Computed properties of Tl4WO5 (I4)

This crystal was built from Cs4WO5 (I4) by replacing Cs by Tl.

How was it computed?
Our DFT code relaxed the cell in HSE06, with our DFT code's soft PAW datasets, plane waves to 420 eV, Gaussian smearing of 0.02 eV. That geometry also served for MGGAC (VASP). A copy was also relaxed with r2SCAN (our DFT code).

Computing times, on virtual CPUs of a shared AMD EPYC server
Method | k-points | One run
HSE06 (our DFT code) | 5×5×5 | 98 s on 4 CPUs
r2SCAN (our DFT code) | 5×5×5 | 44 s on 1 CPU
MGGAC (VASP) | 5×5×5 | not given
mBJ (VASP) | 5×5×5 | not given
DD-PBE0 (VASP) | 3×3×3 | not given
HSE06+BSE (VASP) | 5×5×5 | not given
One run is the wall time to compute the 10-atom cell from scratch, at fixed geometry with those k-points, plus any analysis of its bands, orbitals and charges, which differs between methods. One run of DD-PBE0 (VASP) leaves out the run for its permittivity. The time of a method with +BSE in its name includes its semilocal bands and screening, but not the run whose gap it borrows.

An atom moved by 0.9 Å as the cell relaxed, so its bonds may not be those that it was built with. The cell's proportions changed by 60% as it relaxed. Spin-orbit coupling is left out of the properties listed below, though the crystal holds Tl and W. MGGAC is a meta-GGA whose exchange comes from a model hole and depends on the kinetic energy density alone.

What does the calculation predict?
Property | Method and value
Band gap (eV) | HSE06 gives 2.66, r2SCAN gives 2.21, MGGAC gives 2.09
Formation energy (eV/atom) | HSE06 gives −1.244, r2SCAN gives −1.434
Volume per atom (Å³) | HSE06 gives 18.67, r2SCAN gives 18.24
Harmonic-mean electron mass (m_e) | HSE06 gives 0.347, r2SCAN gives 0.361, MGGAC gives 0.341

In HSE06 the gap is indirect. Excitons were added by the Bethe-Salpeter equation (HSE06+BSE, in VASP), on r2SCAN bands moved rigidly to the gap of HSE06. The equation's k-mesh and limited bands can put its refractive index 5% off, or 10% near the absorption edge. HSE06's gap is often 1 to 3 eV too narrow in a wide-gap crystal, and about 1 eV in a thin film, which puts the excitons too low by as much, and an index up to 15% too high. In HSE06+BSE, the mean refractive index at 589 nm is 3.13.

What is known of its stability?
At 0 K, PBEsol in our DFT code finds no imaginary vibration at the zone centre. The machine-learned potential SevenNet-l3i5 relaxes the crystal into a higher symmetry, or very nearly so.

Where are the atoms?
The crystal is tetragonal (I4). Its primitive cell in POSCAR format:
Tl4WO5
1.0
-4.8019 4.8019 2.0237
4.8019 -4.8019 2.0237
4.8019 4.8019 -2.0237
O Tl W
5 4 1
Direct
0.9611 0.9611 0
0.5965 0.5966 0.2783
0.3181 0.5965 0.9999
0.3182 0.3181 0.7217
0.5966 0.3182 0.0001
0.089 0.2959 0.3897
0.6993 0.089 0.7931
0.9062 0.6993 0.6103
0.2959 0.9062 0.2069
0.5185 0.5185 0